Monoclinic BaSrC2O6 from first principles

BaSrC2O6 was built from BaCaC2O6 (P21) by replacing Ca by Sr.

How was it computed?
Structure relaxed by HSE06 in our DFT code. Relaxed separately: r2SCAN (our DFT code) and the machine-learned potential MACE-MPA-0+D3(BJ).

Computing times, on virtual CPUs of a shared Intel Xeon server
Method | k-points | One run
HSE06 (our DFT code) | 3×3×2 | 4.9 min on 1 CPU
r2SCAN (our DFT code) | 4×5×3 | 2.1 min on 2 CPUs
r2SCAN+rVV10 (our DFT code) | 4×5×3 | 1.6 min on 2 CPUs
HLE17 (VASP) | 4×5×3 | not given
B1WC (VASP) | 2×3×2 | not given
HSE06+BSE (VASP) | 3×4×3 | not given
MACE-MPA-0+D3(BJ) | n/a | 1.3 s on 1 CPU
One run is the wall time to compute the 20-atom cell from scratch, at fixed geometry with those k-points, plus any analysis of its bands, orbitals and charges, which differs between methods. Semilocal runs correct the energies, forces and stresses of HSE06 (our DFT code) for a coarse k-mesh, and a single run's time leaves them out. The time of a method with +BSE in its name includes its semilocal bands and screening, but not the run whose gap it borrows.

The formation energy's elemental references include diamond-cubic C. The HSE06 k-mesh is coarse, which can put its gap about 0.05 eV off.

Where are the atoms?
The crystal is monoclinic (P21/m). Its primitive cell in extended XYZ format, in Å:
20
Lattice="6.7384 0 0.2352 0 5.3151 0 -2.2983 0 8.1529" pbc="T T T"
C 0.302 5.286 4.913
C 4.139 2.629 3.475
C 1.414 5.286 1.118
C 3.026 2.629 7.27
O 0.167 5.286 1.308
O 4.273 2.629 7.08
O -0.237 4.18 5.281
O 4.677 1.523 3.107
O -0.237 1.077 5.281
O 4.677 3.734 3.107
O 2.073 1.078 1.036
O 2.367 3.736 7.352
O 1.319 5.286 4.147
O 3.121 2.629 4.241
O 2.073 4.179 1.036
O 2.367 1.521 7.352
Sr -0.024 2.629 7.198
Sr 4.464 5.286 1.19
Ba 0.643 2.629 3.039
Ba 3.797 5.286 5.349

What does the calculation predict?
Property | Method and value
Band gap (eV) | HSE06 gives 6.31, r2SCAN gives 5.17
Formation energy (eV/atom) | HSE06 gives −2.358, r2SCAN gives −2.454, MACE-MPA-0+D3(BJ) gives −2.493
Volume per atom (Å³) | HSE06 gives 14.74, r2SCAN gives 14.59, MACE-MPA-0+D3(BJ) gives 14.80
Bulk modulus (GPa) | MACE-MPA-0+D3(BJ) gives 55

In HSE06 the gap is indirect. Excitons were added by the Bethe-Salpeter equation (HSE06+BSE, in VASP), on PBEsol bands moved rigidly to the gap of HSE06. In tests, such excitons' binding energies lay up to 35% above those of published calculations. The ions are held still. In a polar crystal their screening weakens the real binding, at times severalfold if it is well under 1 eV. The equation's k-mesh and limited bands can put its refractive index 5% off, or 10% near the absorption edge. HSE06's gap is often 1 to 3 eV too narrow in a wide-gap crystal, and about 1 eV in a thin film, which puts the excitons too low by as much, and an index up to 15% too high. In HSE06+BSE, the lowest direct exciton's binding energy is 2.38 eV and the mean refractive index at 589 nm is 1.73. The binding energy counts from the smallest direct gap, and that exciton is dark or weak.

What is known of its stability?
At 0 K, HSE06 finds no imaginary vibration at the zone centre.